Computed properties of Nb5MoC3As3 (P3m1)

This crystal was built from Nb5MoC3N3 (P3m1; itself made from NbN by substitution) by replacing N by As.

The geometry is from r2SCAN (VASP, 520 eV cutoff) under symmetry constraints. Values from PBE (VASP) and the machine-learned potential PET-MAD-S 1.6 follow a separate relaxation.

Computing times, on virtual CPUs of a shared server
Method | k-points | One run
r2SCAN (VASP) | 12×12×2 | not given
r2SCAN (GPAW) | 12×12×2 | 13 min on 8 CPUs
PBE (VASP) | 12×12×2 | not given
LAK (VASP) | 12×12×2 | not given
PET-MAD-S 1.6 | n/a | under 1 s on 1 CPU
One run is the wall time to compute the 12-atom cell from scratch, at fixed geometry with those k-points, plus any analysis of its bands, orbitals and charges, which differs between methods.

A machine-learned potential finds that this structure, once disturbed, distorts and gains at least 103 meV per atom. The density of states is a broadened average over interpolated bands, and can be 20% or more from the value at the Fermi level itself. The formation energy's elemental references include diamond-cubic C.

Property | Method and value
Formation energy (eV/atom) | r2SCAN gives −0.467, PBE gives −0.414, PET-MAD-S 1.6 gives −0.498
Volume per atom (Å³) | r2SCAN gives 14.15, PBE gives 14.25, PET-MAD-S 1.6 gives 14.09
Bulk modulus (GPa) | PET-MAD-S 1.6 gives 200
Density of states within 0.4 eV of E_F (states/eV per atom) | r2SCAN gives 0.52, PBE gives 0.58

It has no band gap in r2SCAN, and the states at the Fermi level are mainly Nb d.

At 0 K, PET-MAD-S 1.6 finds no imaginary vibration in a supercell of 48 atoms.

The crystal is trigonal, P3m1 (No. 156), with a = 3.203 Å, c = 19.116 Å. Its sites are C 1a (0, 0, 0.1585), 1a (0, 0, 0.0167), 1a (0, 0, 0.4914); As 1a (0, 0, 0.3229), 1a (0, 0, 0.8472), 1a (0, 0, 0.6633); Nb 1c (2/3, 1/3, 0.2184), 1b (1/3, 2/3, 0.0877), 1c (2/3, 1/3, 0.5551), 1b (1/3, 2/3, 0.4268), 1c (2/3, 1/3, 0.9570); Mo 1b (1/3, 2/3, 0.7552).